Tetragonal Ni4Nb4Ge7 from first principles

The starting structure is that of Co4Nb4Si7 (I4/mmm), with Co replaced by Ni, and Si replaced by Ge.

VASP relaxed the atoms and the lattice in PBE, with PBE PAW potentials (Ni_pv, Ge_d, Nb_pv), a 520 eV cutoff, Gaussian smearing of 0.1 eV and 5×5×5 k-points along the computed cell's own vectors. The spins are collinear and spin–orbit coupling is left out, so no moment has an orbital part. An atom's moment is the part within a sphere round it, so the atoms' moments needn't add up to the cell's.

Computing times, on virtual CPUs of a shared Intel Xeon server
Method | k-points | Work | Runs | Total CPU time
PBE (VASP) | 5×5×5 | 1 cell of 30 atoms, relaxed | 4 | 15 h
A total includes any relaxation, mostly from another method's geometry, and further runs for band edges, spin states, other properties or references, whose cells and meshes can differ.

The PBE formation energy is against the pure elements, each relaxed by the same method, and has no fitted corrections. In a test on known compounds, such values lay typically 0.05 eV per atom from measured enthalpies, and over 0.18 in one case of ten. It doesn't show whether the crystal is stable against other compounds.

The crystal is tetragonal (I4/mmm). Its 30-atom cell in extended XYZ format, in Å:
30
Lattice="-6.5242 6.5242 2.5765 6.5242 -6.5242 2.5765 6.5242 6.5242 -2.5765" pbc="T T T"
Ni 8.47 1.946 1.288
Ni 4.578 -1.946 1.288
Ni -1.946 8.47 1.288
Ni 1.946 4.578 1.288
Ni -1.946 4.578 1.288
Ni 1.946 8.47 1.288
Ni 8.47 -1.946 1.288
Ni 4.578 1.946 1.288
Ge 3.847 3.847 0
Ge 2.678 2.678 2.577
Ge 2.678 -2.678 2.577
Ge -2.678 2.678 2.577
Ge 6.524 1.254 0
Ge 0 5.27 2.577
Ge 5.27 0 2.577
Ge 1.254 6.524 0
Ge 0 0 1.283
Ge 0 0 3.87
Ge 0 3.71 0
Ge 0 9.339 0
Ge 9.339 0 0
Ge 3.71 0 0
Nb 6.524 4.056 0
Nb 0 2.469 2.577
Nb 2.469 0 2.577
Nb 4.056 6.524 0
Nb 1.753 1.753 0
Nb 4.772 4.772 2.577
Nb 4.772 -4.772 2.577
Nb -4.772 4.772 2.577

Spin moments in μB, in the same order of atoms:
PBE: 0.00 0.00 0.00 0.00 0.00 0.00 0.00 0.00 0.00 0.00 0.00 0.00 0.00 0.00 0.00 0.00 0.00 0.00 0.00 0.00 0.00 0.00 0.00 0.00 0.00 0.00 0.00 0.00 0.00 0.00

Property | Method and value
Net spin moment of the 30-atom cell | PBE gives 0.00 μB
Formation energy | PBE gives −0.372 eV/atom
Volume | PBE gives 14.62 Å³ per atom

In PBE the state given has no atom with a moment of 0.1 μB or more, and no gap or one of under 0.1 eV. Its spins started with sizes of 1.5 μB on Ni. The crystal was first relaxed from a start with parallel spins, and two other patterns of signs were then tried at that geometry. Both ended with much the same moments as the first. An order that wasn't tried may lie lower. The relaxation kept the symmetry of the atoms and their starting spins. Any distortions of under 0.02 Å were then averaged out.